Relaxed structures: URh2Ge2

Films of URh2Ge2 with (100) faces were cut to different thicknesses. Each has the bulk's composition, and bare surfaces. Indices refer to the conventional cell of the ordered crystal (P4/nmm). The in-plane lattice was held at the bulk's, and all atoms relaxed.

The (100) surface of URh2Ge2 (P4/nmm), 6.2 Å film, spin-polarized, not the ground state, relaxed in PBEsol:
15
Lattice="4.1286 0 0 0 10.0093 0 0 0 17.1286" pbc="T T F"
Ge 2.064 4.933 6.234
Rh 0 6.24 6.44
Ge 0 8.667 6.416
Rh 2.064 9.825 6.696
U 0 2.693 6.845
Rh 0 0.023 8.564
Ge 2.064 1.298 8.564
Rh 2.064 3.733 8.564
Ge 0 5.2 8.564
U 2.064 7.634 8.564
U 0 2.693 10.284
Rh 2.064 9.825 10.432
Rh 0 6.24 10.689
Ge 0 8.667 10.712
Ge 2.064 4.933 10.895
